Relaxed structures: Sr2ZrTiO6

In Sr2ZrTiO6, one Sr atom in 6 was replaced by Rb, Ag or Ba. All runs used one cell of 30 atoms, in which the atoms and the lattice relaxed.

Sr2ZrTiO6 (C2/m), relaxed in r2SCAN+D3(BJ):
{"group": "C2/m", "cell": {"a": 9.771, "b": 5.652, "c": 5.686, "beta": 125.41}, "sites": [["O", "4i", 0.2423, 0, 0.3027], ["O", "8j", 0.032, 0.2432, 0.79], ["Sr", "4i", 0.2493, 0.5, 0.2447], ["Ti", "2a", 0, 0, 0], ["Zr", "2d", 0, 0.5, 0.5]]}

Rb substituting for Sr in Sr2ZrTiO6 (C2/m), 1 in 6, relaxed in r2SCAN:
30
Lattice="3.3206 0 -4.6441 6.544 0 4.6708 1.6117 -8.5434 4.6574" pbc="T T T"
Ti 3.323 0 -4.63
Zr 6.6 0 -2.288
O 5.598 -4.2 -1.268
O 5.536 -1.459 -1.221
Sr 3.299 0 -1.146
O 8.237 0 -1.001
O 3.201 -2.942 -0.936
Ti 4.93 -2.852 0.002
O 6.653 -2.919 0.932
O 1.757 0 0.944
Sr 6.57 -5.725 1.17
O 4.301 -4.288 1.203
Sr 1.638 -2.818 1.156
O 4.135 -1.562 1.246
Rb 6.556 0 1.199
O 4.311 -7.177 1.3
O 9.243 -1.366 1.314
Zr 3.265 -5.708 2.32
Zr 8.197 -2.835 2.333
O 7.148 -7.084 3.436
O 7.21 -4.343 3.389
Sr 9.853 -5.655 3.493
Sr 4.921 -2.888 3.479
O 2.332 -7.082 3.571
O 7.264 -1.462 3.584
O 4.813 -5.602 3.721
Ti 6.542 -5.691 4.66
O 8.265 -5.625 5.589
O 5.746 -6.981 5.903
O 5.913 -4.256 5.86

Rb substituting for Sr in Sr2ZrTiO6 (C2/m), 1 in 6, relaxed in PBEsol:
30
Lattice="3.3066 0 -4.622 6.5118 0 4.6452 1.6026 -8.5026 4.6336" pbc="T T T"
Ti 3.304 0 -4.608
Zr 6.567 0 -2.28
O 5.553 -4.172 -1.289
O 5.481 -1.442 -1.224
Sr 3.286 0 -1.147
O 8.189 0 -0.982
O 3.165 -2.939 -0.905
Ti 4.909 -2.838 -0.001
O 6.645 -2.903 0.892
O 1.775 0 0.907
Sr 1.628 -2.795 1.149
Sr 6.537 -5.708 1.161
O 4.312 -4.277 1.205
Rb 6.521 0 1.195
O 4.308 -7.151 1.318
O 4.126 -1.565 1.26
O 9.217 -1.352 1.33
Zr 3.249 -5.679 2.305
Zr 8.159 -2.824 2.316
O 7.155 -4.331 3.344
O 7.084 -7.06 3.41
Sr 9.811 -5.614 3.465
Sr 4.902 -2.888 3.453
O 2.297 -7.036 3.551
O 7.206 -1.467 3.562
O 4.768 -5.564 3.729
Ti 6.511 -5.664 4.632
O 8.248 -5.6 5.526
O 5.914 -4.226 5.839
O 5.728 -6.938 5.894

Rb substituting for Sr in Sr2ZrTiO6 (C2/m), 1 in 6, relaxed in r2SCAN+D3(BJ):
30
Lattice="3.3121 0 -4.6319 6.5227 0 4.6552 1.6053 -8.5171 4.6436" pbc="T T T"
Ti 3.314 0 -4.617
Zr 6.581 0 -2.283
O 5.575 -4.186 -1.273
O 5.512 -1.453 -1.222
Sr 3.289 0 -1.143
O 8.209 0 -0.995
O 3.186 -2.934 -0.926
Ti 4.915 -2.843 0
O 6.64 -2.91 0.916
O 1.758 0 0.932
Sr 6.55 -5.707 1.164
O 4.297 -4.276 1.202
Sr 1.632 -2.81 1.152
O 4.126 -1.559 1.245
Rb 6.535 0 1.194
O 4.303 -7.157 1.301
O 9.22 -1.36 1.312
Zr 3.254 -5.691 2.311
Zr 8.172 -2.827 2.323
O 7.118 -7.064 3.421
O 7.18 -4.331 3.37
Sr 9.823 -5.639 3.479
Sr 4.906 -2.878 3.467
O 2.317 -7.058 3.558
O 7.235 -1.459 3.57
O 4.791 -5.583 3.718
Ti 6.521 -5.674 4.644
O 8.245 -5.607 5.56
O 5.902 -4.241 5.845
O 5.731 -6.958 5.889

Ag substituting for Sr in Sr2ZrTiO6 (C2/m), 1 in 6, spin-polarized, relaxed in r2SCAN:
30
Lattice="3.3317 0 -4.6432 6.4622 0 4.5957 1.5653 -8.5021 4.6194" pbc="T T T"
Zr 6.539 0 -2.276
O 5.54 -1.55 -1.402
O 5.457 -4.3 -1.257
Sr 3.315 0 -1.132
O 3.129 -2.781 -0.867
O 7.998 0 -0.799
Ti 4.93 -2.849 -0.043
Ti 9.738 0 0.028
O 6.676 -2.97 0.768
O 1.797 0 0.817
Sr 6.512 -5.594 1.124
Sr 1.615 -2.909 1.148
O 4.401 -7.053 1.191
O 4.407 -1.387 1.203
O 9.298 -1.449 1.168
O 4.243 -4.143 1.282
Ag 6.159 0 1.615
Zr 8.122 -2.807 2.242
Zr 3.226 -5.695 2.266
O 2.155 -7.179 3.242
O 7.105 -6.952 3.218
O 7.052 -1.323 3.218
Sr 9.752 -5.702 3.398
O 7.023 -4.202 3.362
Sr 4.855 -2.8 3.422
O 4.694 -5.722 3.753
Ti 6.495 -5.653 4.576
O 8.241 -5.532 5.388
O 5.972 -7.115 5.822
O 5.808 -4.359 5.901

Ag substituting for Sr in Sr2ZrTiO6 (C2/m), 1 in 6, spin-polarized, relaxed in PBEsol:
30
Lattice="3.3166 0 -4.6221 6.4298 0 4.5725 1.5566 -8.4647 4.5973" pbc="T T T"
Ti 3.264 0 -4.545
Zr 6.51 0 -2.269
O 5.507 -1.549 -1.41
O 5.414 -4.289 -1.258
Sr 3.307 0 -1.126
O 3.103 -2.765 -0.849
O 7.945 0 -0.775
Ti 4.905 -2.839 -0.048
O 6.655 -2.968 0.747
O 1.798 0 0.801
Sr 6.479 -5.56 1.119
Sr 1.605 -2.905 1.144
O 4.395 -7.015 1.191
O 4.395 -1.377 1.195
O 9.269 -1.449 1.166
O 4.23 -4.12 1.29
Ag 6.114 0 1.625
Zr 8.083 -2.793 2.228
Zr 3.21 -5.671 2.253
O 2.136 -7.15 3.22
O 7.063 -6.916 3.188
O 7.01 -1.315 3.196
O 6.97 -4.175 3.339
Sr 9.706 -5.685 3.374
Sr 4.833 -2.779 3.399
O 4.66 -5.7 3.749
Ti 6.462 -5.626 4.549
O 8.212 -5.497 5.344
O 5.951 -7.088 5.792
O 5.787 -4.345 5.887

Ag substituting for Sr in Sr2ZrTiO6 (C2/m), 1 in 6, spin-polarized, relaxed in r2SCAN+D3(BJ):
30
Lattice="3.32 0 -4.6266 6.4418 0 4.5809 1.5609 -8.4758 4.6037" pbc="T T T"
Zr 6.521 0 -2.271
O 5.521 -1.549 -1.4
O 5.432 -4.292 -1.247
Sr 3.308 0 -1.133
O 3.115 -2.769 -0.857
O 7.962 0 -0.781
Ti 4.913 -2.841 -0.045
Ti 9.71 0 0.023
O 6.656 -2.962 0.765
O 1.793 0 0.811
Sr 6.49 -5.573 1.121
Sr 1.609 -2.902 1.144
O 4.391 -7.028 1.191
O 4.399 -1.378 1.199
O 9.271 -1.447 1.168
O 4.228 -4.125 1.287
Ag 6.15 0 1.593
Zr 8.098 -2.798 2.235
Zr 3.217 -5.678 2.258
O 2.144 -7.16 3.23
O 7.082 -6.927 3.204
O 7.025 -1.316 3.207
Sr 9.719 -5.689 3.387
O 6.993 -4.184 3.357
Sr 4.838 -2.786 3.41
O 4.676 -5.707 3.747
Ti 6.473 -5.635 4.559
O 8.217 -5.514 5.368
O 5.96 -7.097 5.803
O 5.789 -4.351 5.891

Ba substituting for Sr in Sr2ZrTiO6 (C2/m), 1 in 6, relaxed in r2SCAN:
30
Lattice="3.326 0 -4.6472 6.5366 0 4.661 1.6053 -8.5416 4.6541" pbc="T T T"
Ti 3.342 0 -4.627
Zr 6.58 0 -2.316
O 5.565 -4.197 -1.291
O 5.522 -1.442 -1.227
Sr 3.302 0 -1.163
O 8.169 0 -0.953
O 3.17 -2.908 -0.88
Ti 4.923 -2.865 -0.006
O 6.693 -2.861 0.886
O 1.763 0 0.89
Sr 6.557 -5.722 1.174
O 4.344 -4.27 1.236
Sr 1.626 -2.82 1.167
Ba 6.553 0 1.187
O 4.301 -7.178 1.295
O 4.222 -1.518 1.267
O 9.232 -1.363 1.302
Zr 3.275 -5.68 2.326
Zr 8.207 -2.862 2.333
O 7.128 -7.1 3.427
O 7.17 -4.344 3.364
O 2.264 -7.109 3.48
Sr 9.855 -5.667 3.479
Sr 4.924 -2.875 3.472
O 7.195 -1.433 3.487
O 4.775 -5.634 3.774
Ti 6.528 -5.676 4.648
O 8.298 -5.68 5.54
O 5.827 -7.024 5.921
O 5.95 -4.271 5.89

Ba substituting for Sr in Sr2ZrTiO6 (C2/m), 1 in 6, relaxed in PBEsol:
30
Lattice="3.3127 0 -4.6251 6.5009 0 4.632 1.5941 -8.4975 4.6286" pbc="T T T"
Ti 3.326 0 -4.606
Zr 6.549 0 -2.307
O 5.518 -4.172 -1.308
O 5.473 -1.429 -1.235
Sr 3.291 0 -1.164
O 3.135 -2.896 -0.851
O 8.113 0 -0.931
Ti 4.9 -2.85 -0.01
O 6.679 -2.84 0.849
O 1.774 0 0.856
Sr 6.519 -5.7 1.167
O 4.348 -4.254 1.238
Sr 1.613 -2.797 1.163
Ba 6.517 0 1.179
O 4.296 -7.145 1.305
O 4.219 -1.512 1.275
O 9.202 -1.353 1.308
Zr 3.257 -5.651 2.31
Zr 8.164 -2.847 2.314
O 7.112 -4.326 3.321
O 2.227 -7.067 3.449
O 7.067 -7.069 3.394
Sr 9.809 -5.632 3.448
Sr 4.903 -2.866 3.445
O 7.134 -1.43 3.452
O 4.729 -5.601 3.778
Ti 6.494 -5.647 4.618
O 8.273 -5.657 5.478
O 5.813 -6.985 5.904
O 5.942 -4.244 5.867

Ba substituting for Sr in Sr2ZrTiO6 (C2/m), 1 in 6, relaxed in r2SCAN+D3(BJ):
30
Lattice="3.3175 0 -4.6348 6.5154 0 4.6455 1.599 -8.5145 4.6401" pbc="T T T"
Ti 3.333 0 -4.615
Zr 6.56 0 -2.311
O 5.543 -4.183 -1.294
O 5.501 -1.436 -1.228
Sr 3.292 0 -1.16
O 3.156 -2.9 -0.872
O 8.142 0 -0.948
Ti 4.908 -2.857 -0.008
O 6.677 -2.852 0.874
O 1.763 0 0.88
Sr 6.537 -5.705 1.168
O 4.338 -4.258 1.233
Sr 1.62 -2.81 1.163
Ba 6.532 0 1.182
O 4.292 -7.156 1.294
O 4.212 -1.514 1.266
O 9.208 -1.358 1.3
Zr 3.265 -5.662 2.318
Zr 8.181 -2.853 2.323
O 7.142 -4.332 3.347
O 7.1 -7.078 3.412
O 2.251 -7.085 3.467
Sr 9.825 -5.649 3.465
Sr 4.909 -2.866 3.46
O 7.168 -1.43 3.473
O 4.755 -5.615 3.769
Ti 6.507 -5.658 4.632
O 8.276 -5.662 5.514
O 5.811 -7 5.906
O 5.937 -4.256 5.874
